Computed properties of Ta3Mo3C5N (P31m)

This crystal was derived from NbMoN2 (P-3m1; itself made from MoN by substitution) by replacing 83.3% of the N by C in an ordered pattern, then replacing Nb by Ta.

Method
We optimised the atoms and lattice with plane-wave r2SCAN in VASP, keeping the symmetry. For comparison we relaxed it with PBEsol (VASP) and the machine-learned potential PET-MAD-S 1.6.

Computing times, on virtual CPUs of a shared Intel Xeon server
Method | k-points | One run
r2SCAN (VASP) | 7×7×6 | not given
r2SCAN (GPAW) | 7×7×6 | 6.9 min on 8 CPUs
PBEsol (VASP) | 7×7×6 | not given
rSCAN (GPAW) | 7×7×6 | 5.8 min on 8 CPUs
PET-MAD-S 1.6 | n/a | under 1 s on 1 CPU
One run is the wall time to compute the 12-atom cell from scratch, at fixed geometry with those k-points, plus any analysis of its bands, orbitals and charges, which differs between methods.

The formation energy's elemental references include diamond-cubic C. The density of states is a broadened average over interpolated bands, and can be 20% or more from the value at the Fermi level itself.

Structure
Trigonal, P31m (No. 157), with a = 5.204 Å, c = 5.681 Å
C 3c (0, 0.3322, 0.257), 2b (1/3, 2/3, 0.744)
N 1a (0, 0, 0.768)
Ta 3c (0, 0.6717, 0.997)
Mo 3c (0, 0.6381, 0.494)

Stability
At 0 K, PET-MAD-S 1.6 finds no imaginary vibration at the zone centre.

Properties
Method | Formation energy (eV/atom) | Volume per atom (Å³) | Bulk modulus (GPa) | Density of states within 0.4 eV of E_F (states/eV per atom)
r2SCAN | −0.273 | 11.10 | n/a | 0.43
PBEsol | −0.272 | 10.82 | n/a | 0.46
PET-MAD-S 1.6 | −0.281 | 11.17 | 228 | n/a

It has no band gap in r2SCAN, and the states at the Fermi level are mainly Mo d and Ta d.